Relaxed structures: NiFe

Films of NiFe with (100) faces were cut to different thicknesses. Each has the bulk's composition, and bare surfaces. Indices refer to the conventional cell of the ordered crystal (C2/m). On the hexagonal axes of the simpler crystal in which Fe and Ni aren't told apart, (100) is of the type {0001}. The in-plane lattice was held at the bulk's, and all atoms relaxed.

NiFe (C2/m), spin-polarized, relaxed in PBE:
{"group": "C2/m", "cell": {"a": 9.357, "b": 2.509, "c": 4.378, "beta": 117.85}, "sites": [["Fe", "4i", 0.1228, 0.5, 0.2882], ["Ni", "4i", 0.1261, 0, 0.7923]]}

The (100) surface of NiFe (C2/m), 4.1 Å film, spin-polarized, relaxed in PBE:
4
Lattice="4.3777 0 0 0 2.5087 0 0 0 15.0852" pbc="T T F"
Ni 0.743 1.254 6.53
Fe 2.934 0 6.592
Fe 1.442 0 8.493
Ni 3.633 1.254 8.555

The (100) surface of NiFe (C2/m), 8.3 Å film, spin-polarized, relaxed in PBE:
8
Lattice="4.3777 0 0 0 2.5087 0 0 0 19.2216" pbc="T T F"
Fe 2.989 0 6.555
Ni 0.792 1.254 6.555
Fe 1.484 0 8.559
Ni 3.659 1.254 8.583
Ni 2.905 0 10.639
Fe 0.702 1.254 10.663
Ni 1.395 0 12.666
Fe 3.575 1.254 12.666

The (100) surface of NiFe (C2/m), 12.4 Å film, spin-polarized, relaxed in PBE:
12
Lattice="4.3777 0 0 0 2.5087 0 0 0 23.3579" pbc="T T F"
Fe 3.019 0 6.532
Ni 0.822 1.254 6.555
Fe 1.486 0 8.563
Ni 3.659 1.254 8.576
Ni 2.915 0 10.637
Fe 0.723 1.254 10.668
Ni 1.459 0 12.721
Fe 3.651 1.254 12.69
Fe 2.888 0 14.795
Ni 0.715 1.254 14.782
Fe 1.355 0 16.826
Ni 3.552 1.254 16.803

The (100) surface of NiFe (C2/m), 16.5 Å film, spin-polarized, relaxed in PBE:
16
Lattice="4.3777 0 0 0 2.5087 0 0 0 27.4943" pbc="T T F"
Fe 3.015 0 6.536
Ni 0.818 1.254 6.557
Fe 1.488 0 8.564
Ni 3.658 1.254 8.579
Ni 2.918 0 10.638
Fe 0.725 1.254 10.663
Ni 1.465 0 12.721
Fe 3.656 1.254 12.689
Fe 2.906 0 14.805
Ni 0.72 1.254 14.773
Fe 1.46 0 16.831
Ni 3.644 1.254 16.856
Ni 2.903 0 18.915
Fe 0.696 1.254 18.93
Ni 1.366 0 20.937
Fe 3.547 1.254 20.958
